Mn4Pt2CuAg (C222)

This crystal was built from Mn2PtCu (I-4m2) by replacing 50% of the Cu by Ag in an ordered pattern.

Structure relaxed by r2SCAN in a DFT program. Relaxed separately: the hybrid HSE06 and PBEsol.

Computing times, on virtual CPUs of a shared AMD EPYC server
Method | k-points | One run
r2SCAN | 9×9×7 | 3.6 min on 2 CPUs
PBEsol | 9×9×7 | 3.6 min on 1 CPU
r2SCAN+rVV10 | 9×9×7 | 1.8 min on 2 CPUs
HSE06 | 7×7×6 | 92 s on 12 CPUs
HISS | 7×7×6 | 1.9 min on 12 CPUs
PBEsol+DMFT (w2dynamics) | 8×8×6 | not given
One run is the wall time to compute the 8-atom cell from scratch, at fixed geometry with those k-points, plus any analysis of its bands, orbitals and charges, which differs between methods. DMFT's k-points and times are for primitive cells, which can have fewer atoms, and one run covers its bands and all the iterations of its loop.

r2SCAN tends to overstate a metal's moments. The formation energy's elemental references include antiferromagnetic fcc Mn. HSE06 tends to make a metal's bands too wide and its moments too large, so a GGA is often nearer to measurement. Bulk Mn4Pt2CuAg was computed with parallel spins. At its relaxed geometry under PBEsol, the lower of two antiparallel starts ends about 335 meV per magnetic atom lower, so the moment, gap and stability given are not the ground state's.

Formation energy (eV/atom): r2SCAN gives −0.298, HSE06 gives −0.382, PBEsol gives 0.067
Spin moment per atom (μB): r2SCAN gives 2.14, HSE06 gives 2.28, PBEsol gives 1.94
Volume per atom (Å³): r2SCAN gives 14.97, HSE06 gives 15.67, PBEsol gives 14.08
Bulk modulus (GPa): r2SCAN gives 132, HSE06 gives 119, PBEsol gives 149

It has no band gap in r2SCAN. It has none in HSE06 or HISS either. Dynamical mean-field theory (PBEsol+DMFT in w2dynamics; U = 9.4 eV and J = 0.98 eV on Cu d; U = 6 eV and J = 0.76 eV on Mn d) describes the paramagnet at 600 K. Such results depend on U and J. The paramagnet is a bad metal with frozen moments, and no quasiparticles at the Fermi level. It has unscreened d moments of up to 3.9 μB.

At 0 K, PBEsol finds no imaginary vibration at the zone centre, though the machine-learned potential SevenNet-l3i5 finds almost no stiffness against one strain. Its r2SCAN energy of mixing from Mn2PtCu and Mn2PtAg in the I-4m2 structure is +11 meV/atom.

The crystal is orthorhombic (C222). Its primitive cell in extended XYZ format, in Å:
8
Lattice="1.9237 1.9237 -4.0339 1.9237 1.9237 4.0339 3.8576 -3.8576 0" pbc="T T T"
Mn 0.004 -0.004 0
Mn 3.848 -0.001 0
Mn 1.926 -0.003 2.017
Mn 3.855 -1.931 -2.017
Ag 3.855 -1.931 2.017
Cu 1.926 -0.003 -2.017
Pt 1.972 1.875 0
Pt 1.881 -1.881 0